TiTaMoSi6 (P2)

This crystal was modelled from TiNbMoSi6 (P2; itself made from TiMo2Si6 by substitution) by replacing Nb by Ta.

Method
The geometry is from r2SCAN (VASP, 500 eV cutoff) under symmetry constraints. Values from PBEsol (VASP) and the machine-learned potential PET-MAD-S 1.6 follow a separate relaxation.

Computing times, on virtual CPUs of a shared Intel Xeon server
Method | k-points | One run
r2SCAN (VASP) | 7×5×7 | not given
r2SCAN (GPAW) | 7×5×7 | 2.4 min on 8 CPUs
PBEsol (VASP) | 7×5×7 | not given
rSCAN (Quantum ESPRESSO) | 7×5×7 | not given
PET-MAD-S 1.6 | n/a | under 1 s on 1 CPU
One run is the wall time to compute the 9-atom cell from scratch, at fixed geometry with those k-points, plus any analysis of its bands, orbitals and charges, which differs between methods.

The density of states is a broadened average over interpolated bands, and can be 20% or more from the value at the Fermi level itself.

Properties
Formation energy (eV/atom): r2SCAN gives −0.471, PBEsol gives −0.614, PET-MAD-S 1.6 gives −0.468
Volume per atom (Å³): r2SCAN gives 13.91, PBEsol gives 13.79, PET-MAD-S 1.6 gives 13.73
Bulk modulus (GPa): PET-MAD-S 1.6 gives 170
Density of states at E_F (states/eV per atom): r2SCAN gives 0.30, PBEsol gives 0.33

It has no band gap in r2SCAN, and the states at the Fermi level are mainly Ti d, Mo d and Ta d.

Stability
At 0 K, PET-MAD-S 1.6 finds no imaginary vibration in a supercell of 72 atoms.

Structure
The crystal is monoclinic (P2). Its primitive cell in POSCAR format:
TiTaMoSi6
1.0
4.7049 0 -0.0004
0 6.5 0
-2.3398 0 4.0941
Si Ti Ta Mo
6 1 1 1
Direct
0.3101 0.4964 0.1533
0.8385 0.8341 0.1602
0.8389 0.1692 0.6739
0.6899 0.4964 0.8467
0.1615 0.8341 0.8398
0.1611 0.1692 0.3261
0 0.5024 0.5
0.5 0.8309 0.5
0.5 0.1673 0